GdV2Fe10 (Immm)

The starting structure is Materials Project mp-1225910.

VASP relaxed the atoms and the lattice in PBE+U, with PBE PAW potentials (V_pv, Fe_pv, Gd), a 520 eV cutoff, Gaussian smearing of 0.1 eV, U = 6 eV on Gd f and 6×6×6 k-points along the computed cell's own vectors. The spins are collinear and spin–orbit coupling is left out, so no moment has an orbital part. An atom's moment is the part within a sphere round it, so the atoms' moments needn't add up to the cell's. In a test, such moments on V to Ni lay typically 0.2 to 0.4 μB from measured ordered moments. In a test, a search of spin orders like the one below ended with antiparallel spins for three in four known antiferromagnets, and with parallel ones for seven in eight ferromagnets.

Computing times, on virtual CPUs of a shared server
Method | k-points | Work | Runs | Total CPU time
PBE+U (VASP) | 6×6×6 | 1 cell of 13 atoms, relaxed | 6 | 64 h
A total includes any relaxation, mostly from another method's geometry, and further runs for band edges, spin states, other properties or references, whose cells and meshes can differ.

The PBE+U formation energy is against the pure elements, each relaxed by the same method, and has no fitted corrections. In a test on known compounds, such values lay typically 0.05 eV per atom from measured enthalpies, and over 0.18 in one case of ten. It doesn't show whether the crystal is stable against other compounds.

The crystal is orthorhombic (Immm). Its 13-atom cell in extended XYZ format, in Å:
13
Lattice="-2.3401 4.228 4.2641 2.3401 -4.228 4.2641 2.3401 4.228 -4.2641" pbc="T T T"
V 0 0 5.46
V 0 0 3.068
Fe 2.34 1.924 0
Fe 0 2.304 4.264
Fe 2.34 0 1.965
Fe 0 4.228 2.299
Fe 1.17 2.114 -2.132
Fe 1.17 -2.114 2.132
Fe 1.17 2.114 2.132
Fe -1.17 2.114 2.132
Fe 0 5.415 0
Fe 0 3.041 0
Gd 0 0 0

Spin moments in μB, in the same order of atoms:
PBE+U: −1.02 −1.02 2.09 2.09 2.04 2.04 1.74 1.74 1.74 1.74 2.40 2.40 −7.04

Net spin moment of the 13-atom cell: PBE+U gives 9.72 μB
Formation energy: PBE+U gives −0.062 eV/atom
Volume: PBE+U gives 12.98 Å³ per atom

In PBE+U the state given has antiparallel spins that don't cancel, and no gap or one of under 0.1 eV. Its spins started with sizes of 2.5 μB on V, 3 μB on Fe and 7 μB on Gd. The crystal was first relaxed from a start with the spin of Gd opposed to those of the 3d metals, and one other pattern of signs was then tried at that geometry. The first state is the one given. The other had antiparallel spins that don't cancel, with a net moment of 23.69 μB for this cell, and lay 18 meV per atom of Fe, Gd or V above it. An order that wasn't tried may lie lower. The relaxation kept the symmetry of the atoms and their starting spins. Any distortions of under 0.02 Å were then averaged out.